Relaxed structures: Ga4Al3PAs6

The amount of Ge in Ga4Al3PAs6 was varied, by putting it in place of one Ga atom (site 1 of 4) in cells of 42 and 14 atoms. In each cell the atoms and the lattice relaxed.

Ge substituting for Ga (site 1 of 4) in Ga4Al3PAs6 (R3m), 8.33% Ge, spin-polarized, relaxed in PBEsol (VASP):
42
Lattice="-5.9987 -3.4634 -0.0008 0.0011 -6.9286 -0.0004 2.0019 1.1558 22.7572" pbc="T T T"
Ga -3.997 -6.927 0.063
Ga -1.998 -3.463 0.063
Ge 0 0 0.143
P -2.062 -5.733 0.81
P 0.004 -2.385 0.811
P -3.935 -2.272 0.808
Al -2.008 -5.768 3.179
Al -3.991 -2.304 3.178
Al 0.001 -2.32 3.18
As -4.005 -4.615 3.996
As 0.001 -4.627 3.997
As -1.993 -1.151 3.995
Ga -4.002 -4.617 6.456
Ga 0.001 -4.623 6.456
Ga -1.998 -1.153 6.455
As -3.999 -6.928 7.273
As -1.999 -3.464 7.273
As -0.001 0 7.282
Ga -3.997 -6.928 9.724
Ga -1.999 -3.463 9.724
Ga 0 0 9.731
As -1.999 -5.772 10.545
As -3.997 -2.308 10.546
As 0.001 -2.311 10.545
Ga -1.998 -5.773 12.993
Ga -3.998 -2.308 12.996
Ga 0.001 -2.309 12.994
As -3.998 -4.619 13.82
As 0 -4.618 13.821
As -1.997 -1.153 13.821
Al -3.997 -4.619 16.277
Al 0.001 -4.617 16.277
Al -1.996 -1.152 16.278
As -3.997 -6.931 17.106
As -2.001 -3.461 17.106
As 0.006 0.003 17.106
Al -3.995 -6.921 19.565
Al -1.991 -3.465 19.566
Al -0.001 -0.001 19.566
As -1.995 -5.771 20.375
As -3.996 -2.307 20.395
As 0.004 -2.307 20.376

Ge substituting for Ga (site 1 of 4) in Ga4Al3PAs6 (R3m), 25% Ge, spin-polarized, relaxed in PBEsol (VASP):
14
Lattice="2.0233 3.5044 0 -2.0233 3.5044 0 0 -2.3363 22.406" pbc="T T T"
Ge 0 0 0.167
P 0 4.673 0.703
Al 0 4.673 3.083
As 0 2.336 3.864
Ga 0 2.336 6.333
As 0 0 7.12
Ga 0 0 9.576
As 0 4.673 10.364
Ga 0 4.673 12.814
As 0 2.336 13.615
Al 0 2.336 16.069
As 0 0 16.882
Al 0 0 19.339
As 0 4.673 20.111
